Relaxed structures: Ga2TeSe

In a sheet of Ga2TeSe, a fraction x of the Te atoms was replaced by S. Every composition used one cell of 12 atoms with 3 of these sites, and the atoms and the in-plane lattice relaxed.

A sheet of Ga2TeSe, relaxed in r2SCAN (our DFT code):
12
Lattice="0 6.8172 0 -5.9039 -3.4086 0 0 0 17.9203" pbc="T T F"
Se -3.936 -2.272 6.544
Se -1.968 1.136 6.544
Se 0 4.545 6.544
Ga -3.936 0 7.625
Ga 0 0 7.625
Ga -1.968 3.409 7.625
Ga -3.936 0 10.061
Ga 0 0 10.061
Ga -1.968 3.409 10.061
Te -3.936 -2.272 11.381
Te -1.968 1.136 11.381
Te 0 4.545 11.381

A sheet of Ga6Te2SSe3, relaxed in r2SCAN (our DFT code):
12
Lattice="0 6.6592 0 -5.767 -3.3296 0 0 0 17.8504" pbc="T T F"
Se -3.845 -2.22 6.454
Se -1.922 1.11 6.527
Se 0 4.439 6.527
Ga -5.744 -3.317 7.623
Ga -3.845 -0.026 7.623
Ga -1.945 3.343 7.623
Ga -5.663 -3.27 10.059
Ga -3.845 -0.12 10.059
Ga -2.026 3.389 10.059
S -3.845 -2.22 11.069
Te -1.922 1.11 11.392
Te 0 4.439 11.392

A sheet of Ga6Te2SSe3, relaxed in r2SCAN+D3(BJ) (GPAW):
12
Lattice="0 6.6304 0 -5.7421 -3.3152 0 0 0 17.8504" pbc="T T F"
Se -3.828 -2.21 6.447
Se -1.914 1.105 6.519
Se 0 4.42 6.519
Ga -5.72 -3.302 7.626
Ga -3.828 -0.026 7.626
Ga -1.937 3.328 7.626
Ga -5.645 -3.259 10.056
Ga -3.828 -0.113 10.056
Ga -2.012 3.371 10.056
S -3.828 -2.21 11.085
Te -1.914 1.105 11.394
Te 0 4.42 11.394

A sheet of Ga6TeS2Se3, relaxed in r2SCAN (our DFT code):
12
Lattice="0 6.5109 0 -5.6386 -3.2555 0 0 0 17.7654" pbc="T T F"
Se -1.88 1.085 6.434
Se 0 4.341 6.434
Se -3.759 -2.17 6.499
Ga -3.759 0.023 7.614
Ga -0.02 -0.012 7.614
Ga -1.859 3.244 7.614
Ga -0.088 -0.051 10.052
Ga -3.759 0.102 10.052
Ga -1.791 3.204 10.052
S -1.88 1.085 11.062
S 0 4.341 11.062
Te -3.759 -2.17 11.419

A sheet of Ga6TeS2Se3, relaxed in PBEsol (our DFT code):
12
Lattice="0 6.4619 0 -5.5962 -3.2309 0 0 0 17.7654" pbc="T T F"
Se -1.865 1.077 6.416
Se 0 4.308 6.416
Se -3.731 -2.154 6.489
Ga -3.731 0.027 7.618
Ga -0.023 -0.014 7.618
Ga -1.842 3.217 7.618
Ga -0.093 -0.054 10.049
Ga -3.731 0.108 10.049
Ga -1.772 3.177 10.049
S -1.865 1.077 11.085
S 0 4.308 11.085
Te -3.731 -2.154 11.418

A sheet of Ga2SSe, relaxed in r2SCAN+D3(BJ) (GPAW):
12
Lattice="0 6.3605 0 -5.5084 -3.1803 0 0 0 17.6803" pbc="T T F"
Se -3.672 -2.12 6.405
Se -1.836 1.06 6.405
Se 0 4.24 6.405
Ga -3.672 0 7.607
Ga 0 0 7.607
Ga -1.836 3.18 7.607
Ga -3.672 0 10.042
Ga 0 0 10.042
Ga -1.836 3.18 10.042
S -3.672 -2.12 11.084
S -1.836 1.06 11.084
S 0 4.24 11.084
